Relaxed structures: HfNi2B2

In HfNi2B2, every Hf atom was replaced by Ti, Zr or Ta. Each began in the structure of HfNi2B2, and the atoms and the lattice relaxed within its symmetry.

HfNi2B2 (I4/mmm), relaxed in rVV10 (VASP):
{"group": "I4/mmm", "cell": {"a": 3.444, "c": 8.768}, "sites": [["B", "4e", 0, 0, 0.4007], ["Hf", "2a", 0, 0, 0], ["Ni", "4d", 0, 0.5, 0.25]]}

HfNi2B2 (I4/mmm), relaxed in rMS-RPBEl (VASP):
{"group": "I4/mmm", "cell": {"a": 3.409, "c": 8.702}, "sites": [["B", "4e", 0, 0, 0.399], ["Hf", "2a", 0, 0, 0], ["Ni", "4d", 0, 0.5, 0.25]]}

TiNi2B2 (I4/mmm), relaxed in PBEsol (our DFT code):
{"group": "I4/mmm", "cell": {"a": 3.3, "c": 8.515}, "sites": [["B", "4e", 0, 0, 0.3992], ["Ni", "4d", 0, 0.5, 0.25], ["Ti", "2a", 0, 0, 0]]}

TiNi2B2 (I4/mmm), relaxed in rVV10 (VASP):
{"group": "I4/mmm", "cell": {"a": 3.348, "c": 8.606}, "sites": [["B", "4e", 0, 0, 0.401], ["Ni", "4d", 0, 0.5, 0.25], ["Ti", "2a", 0, 0, 0]]}

TiNi2B2 (I4/mmm), relaxed in rMS-RPBEl (VASP):
{"group": "I4/mmm", "cell": {"a": 3.32, "c": 8.579}, "sites": [["B", "4e", 0, 0, 0.3998], ["Ni", "4d", 0, 0.5, 0.25], ["Ti", "2a", 0, 0, 0]]}

TiNi2B2 (I4/mmm), relaxed in r2SCAN+rVV10 (our DFT code):
{"group": "I4/mmm", "cell": {"a": 3.304, "c": 8.537}, "sites": [["B", "4e", 0, 0, 0.3995], ["Ni", "4d", 0, 0.5, 0.25], ["Ti", "2a", 0, 0, 0]]}

ZrNi2B2 (I4/mmm), relaxed in PBEsol (our DFT code):
{"group": "I4/mmm", "cell": {"a": 3.415, "c": 8.697}, "sites": [["B", "4e", 0, 0, 0.3975], ["Ni", "4d", 0, 0.5, 0.25], ["Zr", "2a", 0, 0, 0]]}

ZrNi2B2 (I4/mmm), relaxed in rVV10 (VASP):
{"group": "I4/mmm", "cell": {"a": 3.467, "c": 8.798}, "sites": [["B", "4e", 0, 0, 0.4001], ["Ni", "4d", 0, 0.5, 0.25], ["Zr", "2a", 0, 0, 0]]}

ZrNi2B2 (I4/mmm), relaxed in rMS-RPBEl (VASP):
{"group": "I4/mmm", "cell": {"a": 3.437, "c": 8.749}, "sites": [["B", "4e", 0, 0, 0.3982], ["Ni", "4d", 0, 0.5, 0.25], ["Zr", "2a", 0, 0, 0]]}

ZrNi2B2 (I4/mmm), relaxed in r2SCAN+rVV10 (our DFT code):
{"group": "I4/mmm", "cell": {"a": 3.425, "c": 8.717}, "sites": [["B", "4e", 0, 0, 0.3976], ["Ni", "4d", 0, 0.5, 0.25], ["Zr", "2a", 0, 0, 0]]}

TaNi2B2 (I4/mmm), relaxed in PBEsol (our DFT code):
{"group": "I4/mmm", "cell": {"a": 3.31, "c": 8.676}, "sites": [["B", "4e", 0, 0, 0.3991], ["Ni", "4d", 0, 0.5, 0.25], ["Ta", "2a", 0, 0, 0]]}

TaNi2B2 (I4/mmm), relaxed in rVV10 (VASP):
{"group": "I4/mmm", "cell": {"a": 3.355, "c": 8.793}, "sites": [["B", "4e", 0, 0, 0.4007], ["Ni", "4d", 0, 0.5, 0.25], ["Ta", "2a", 0, 0, 0]]}

TaNi2B2 (I4/mmm), relaxed in rMS-RPBEl (VASP):
{"group": "I4/mmm", "cell": {"a": 3.321, "c": 8.713}, "sites": [["B", "4e", 0, 0, 0.3995], ["Ni", "4d", 0, 0.5, 0.25], ["Ta", "2a", 0, 0, 0]]}

TaNi2B2 (I4/mmm), relaxed in r2SCAN+rVV10 (our DFT code):
{"group": "I4/mmm", "cell": {"a": 3.309, "c": 8.694}, "sites": [["B", "4e", 0, 0, 0.3993], ["Ni", "4d", 0, 0.5, 0.25], ["Ta", "2a", 0, 0, 0]]}

TaNi2B2 (I4/mmm), held on the lattice of HfNi2B2, relaxed in r2SCAN (our DFT code):
{"group": "I4/mmm", "cell": {"a": 3.406, "c": 8.702}, "sites": [["B", "4e", 0, 0, 0.3986], ["Ni", "4d", 0, 0.5, 0.25], ["Ta", "2a", 0, 0, 0]]}

TaNi2B2 (I4/mmm), held on the lattice of HfNi2B2, relaxed in PBEsol (our DFT code):
{"group": "I4/mmm", "cell": {"a": 3.394, "c": 8.67}, "sites": [["B", "4e", 0, 0, 0.3982], ["Ni", "4d", 0, 0.5, 0.25], ["Ta", "2a", 0, 0, 0]]}

TaNi2B2 (I4/mmm), held on the lattice of HfNi2B2, relaxed in rVV10 (VASP):
{"group": "I4/mmm", "cell": {"a": 3.444, "c": 8.768}, "sites": [["B", "4e", 0, 0, 0.4], ["Ni", "4d", 0, 0.5, 0.25], ["Ta", "2a", 0, 0, 0]]}

TaNi2B2 (I4/mmm), held on the lattice of HfNi2B2, relaxed in rMS-RPBEl (VASP):
{"group": "I4/mmm", "cell": {"a": 3.409, "c": 8.702}, "sites": [["B", "4e", 0, 0, 0.3988], ["Ni", "4d", 0, 0.5, 0.25], ["Ta", "2a", 0, 0, 0]]}

TaNi2B2 (I4/mmm), held on the lattice of HfNi2B2, relaxed in r2SCAN+rVV10 (our DFT code):
{"group": "I4/mmm", "cell": {"a": 3.398, "c": 8.685}, "sites": [["B", "4e", 0, 0, 0.3985], ["Ni", "4d", 0, 0.5, 0.25], ["Ta", "2a", 0, 0, 0]]}
